Relaxed structures: In4AlGaAs6

Films of In4AlGaAs6 with (010) faces were cut to different thicknesses. Each has the bulk's composition, and bare surfaces. Indices refer to the conventional cell of the ordered crystal (Cm). The in-plane lattice was held at the bulk's, and all atoms relaxed.

In4AlGaAs6 (Cm), relaxed in r2SCAN:
{"group": "Cm", "cell": {"a": 7.303, "b": 12.633, "c": 7.303, "beta": 109.66}, "sites": [["Al", "2a", 0.3754, 0, 0.1246], ["As", "2a", 0.0127, 0, 0.9872], ["As", "2a", 0.0127, 0.5, 0.4873], ["As", "4b", 0.4931, 0.159, 0.007], ["As", "4b", 0.4935, 0.3408, 0.5064], ["Ga", "2a", 0.3756, 0.5, 0.6243], ["In", "4b", 0.3748, 0.336, 0.1245], ["In", "4b", 0.3754, 0.1641, 0.6254]]}

In4AlGaAs6 (Cm), relaxed in r2SCAN+D3(BJ)-ATM:
{"group": "Cm", "cell": {"a": 7.276, "b": 12.585, "c": 7.275, "beta": 109.66}, "sites": [["Al", "2a", 0.3754, 0, 0.1248], ["As", "2a", 0.0128, 0.5, 0.4873], ["As", "2a", 0.0128, 0, 0.9871], ["As", "4b", 0.4931, 0.159, 0.007], ["As", "4b", 0.4934, 0.3408, 0.5064], ["Ga", "2a", 0.3755, 0.5, 0.6244], ["In", "4b", 0.3749, 0.336, 0.1244], ["In", "4b", 0.3754, 0.1641, 0.6253]]}

The (010) surface of In4AlGaAs6 (Cm), 6.3 Å film, relaxed in r2SCAN:
12
Lattice="7.3034 -0.0019 0 -2.4547 6.8785 0 0 0 17.1352" pbc="T T F"
As 2.526 3.366 6.305
As -2.353 6.807 6.317
In 0.149 2.467 6.86
In 2.575 5.908 6.86
As 3.363 0.2 8.568
Ga 3.411 2.743 8.568
As 5.79 3.642 8.568
Al -1.462 6.178 8.568
In 0.149 2.467 10.276
In 2.575 5.908 10.276
As 2.526 3.366 10.83
As -2.353 6.807 10.818

The (010) surface of In4AlGaAs6 (Cm), 6.3 Å film, relaxed in PBEsol:
12
Lattice="7.2822 0.0005 0 -2.4453 6.8595 0 0 0 17.1352" pbc="T T F"
As 2.526 3.354 6.3
As -2.339 6.785 6.306
In 0.155 2.457 6.882
In 2.575 5.889 6.882
As 3.346 0.206 8.568
Ga 3.389 2.745 8.568
As 5.766 3.639 8.568
Al -1.474 6.174 8.568
In 0.155 2.457 10.253
In 2.575 5.889 10.253
As 2.526 3.354 10.835
As -2.339 6.785 10.829

The (010) surface of In4AlGaAs6 (Cm), 12.6 Å film, relaxed in r2SCAN:
24
Lattice="7.3033 -0.002 0 -2.4547 6.8786 0 0 0 23.4346" pbc="T T F"
As 2.569 3.336 6.292
As -2.313 6.779 6.297
In 0.25 2.396 6.991
In 2.675 5.836 6.989
Ga 3.546 2.647 8.446
Al -1.333 6.088 8.443
As 3.44 0.147 8.587
As 5.866 3.587 8.589
As 7.298 0.002 10.508
As 2.415 3.445 10.516
In -0.094 2.638 10.696
In 2.334 6.079 10.693
In 3.561 2.639 12.742
In -1.322 6.077 12.739
As 3.642 0.005 12.919
As 6.07 3.442 12.926
As 7.094 0.147 14.845
As 2.213 3.586 14.848
Al -0.105 2.648 14.992
Ga 2.318 6.087 14.989
In 3.902 2.397 16.445
In -0.977 5.835 16.444
As -1.086 3.34 17.138
As 1.342 6.776 17.143

The (010) surface of In4AlGaAs6 (Cm), 12.6 Å film, relaxed in PBEsol:
24
Lattice="7.2822 0.0005 0 -2.4453 6.8595 0 0 0 23.4346" pbc="T T F"
As 2.562 3.329 6.303
As -2.305 6.761 6.297
In 0.259 2.383 7.038
In 2.679 5.816 7.036
Al -1.331 6.074 8.445
Ga 3.535 2.643 8.454
As 3.427 0.152 8.607
As 5.845 3.58 8.61
As 7.274 0.007 10.509
As 2.407 3.437 10.517
In -0.092 2.631 10.704
In 2.329 6.062 10.7
In 3.552 2.633 12.735
In -1.315 6.061 12.731
As 3.63 0.007 12.918
As 6.051 3.436 12.925
As 7.068 0.151 14.825
As 2.205 3.582 14.828
Al -0.108 2.644 14.989
Ga 2.312 6.073 14.981
In 3.902 2.387 16.399
In -0.964 5.813 16.396
As -1.083 3.331 17.138
As 1.34 6.758 17.132

The (010) surface of In4AlGaAs6 (Cm), 18.9 Å film, relaxed in r2SCAN:
36
Lattice="7.3033 -0.002 0 -2.4547 6.8786 0 0 0 29.734" pbc="T T F"
As 2.597 3.317 6.288
As -2.285 6.759 6.293
In 0.275 2.379 6.973
In 2.7 5.819 6.973
Ga 3.567 2.632 8.449
Al -1.311 6.072 8.445
As 3.464 0.13 8.569
As 5.89 3.57 8.568
As 2.448 3.421 10.528
As -2.426 6.859 10.521
In -0.062 2.614 10.658
In 2.367 6.056 10.66
In 3.586 2.623 12.776
In -1.298 6.059 12.774
As -1.219 3.434 12.873
As 1.201 6.875 12.871
As 7.132 0.118 14.867
Al -0.057 2.614 14.867
As 2.253 3.56 14.867
Ga 2.365 6.054 14.867
As -1.219 3.434 16.861
As 1.201 6.875 16.863
In 3.586 2.623 16.958
In -1.298 6.059 16.96
In -0.062 2.614 19.076
In 2.367 6.056 19.074
As 2.448 3.421 19.206
As -2.426 6.859 19.213
As 3.464 0.13 21.165
As 5.89 3.57 21.166
Ga 3.567 2.632 21.285
Al -1.311 6.072 21.289
In 0.275 2.379 22.761
In 2.7 5.819 22.761
As 2.597 3.317 23.446
As -2.285 6.759 23.441

The (010) surface of In4AlGaAs6 (Cm), 18.9 Å film, relaxed in PBEsol:
36
Lattice="7.2822 0.0005 0 -2.4453 6.8595 0 0 0 29.734" pbc="T T F"
As 2.591 3.309 6.309
As -2.277 6.74 6.304
In 0.283 2.366 7.027
In 2.703 5.8 7.029
Ga 3.554 2.629 8.469
Al -1.31 6.059 8.46
As 3.45 0.136 8.597
As 5.868 3.564 8.595
As 2.44 3.414 10.542
As -2.419 6.841 10.536
In -0.06 2.608 10.672
In 2.362 6.04 10.674
In 3.577 2.616 12.781
In -1.291 6.042 12.779
As -1.216 3.425 12.878
As 1.198 6.858 12.877
As 7.114 0.115 14.867
Al -0.05 2.603 14.867
As 2.254 3.551 14.867
Ga 2.364 6.036 14.867
As -1.216 3.425 16.856
As 1.198 6.858 16.857
In 3.577 2.616 16.953
In -1.291 6.042 16.955
In -0.06 2.608 19.062
In 2.362 6.04 19.06
As 2.44 3.414 19.192
As -2.419 6.841 19.198
As 3.45 0.136 21.137
As 5.868 3.564 21.139
Ga 3.554 2.629 21.265
Al -1.31 6.059 21.274
In 0.283 2.366 22.707
In 2.703 5.8 22.705
As 2.591 3.309 23.425
As -2.277 6.74 23.43

The (010) surface of In4AlGaAs6 (Cm), 18.9 Å film, relaxed in r2SCAN+D3(BJ)-ATM:
36
Lattice="7.2754 -0.0027 0 -2.446 6.8522 0 0 0 29.734" pbc="T T F"
As 2.592 3.3 6.307
As -2.273 6.73 6.312
In 0.273 2.37 6.996
In 2.688 5.797 6.997
Ga 3.553 2.622 8.469
Al -1.307 6.049 8.465
As 3.451 0.129 8.593
As 5.867 3.556 8.592
As 2.438 3.408 10.542
As -2.418 6.833 10.535
In -0.063 2.605 10.675
In 2.356 6.032 10.677
In 3.571 2.613 12.783
In -1.294 6.036 12.781
As -1.215 3.421 12.881
As 1.195 6.848 12.879
As 7.104 0.117 14.867
Al -0.056 2.604 14.867
As 2.244 3.546 14.867
Ga 2.356 6.029 14.867
As -1.215 3.421 16.853
As 1.195 6.848 16.855
In 3.571 2.613 16.951
In -1.294 6.036 16.953
In -0.063 2.605 19.059
In 2.356 6.032 19.057
As 2.438 3.408 19.192
As -2.418 6.833 19.199
As 3.451 0.129 21.141
As 5.867 3.556 21.142
Ga 3.553 2.622 21.265
Al -1.307 6.049 21.269
In 0.273 2.37 22.738
In 2.688 5.797 22.737
As 2.592 3.3 23.427
As -2.273 6.73 23.423
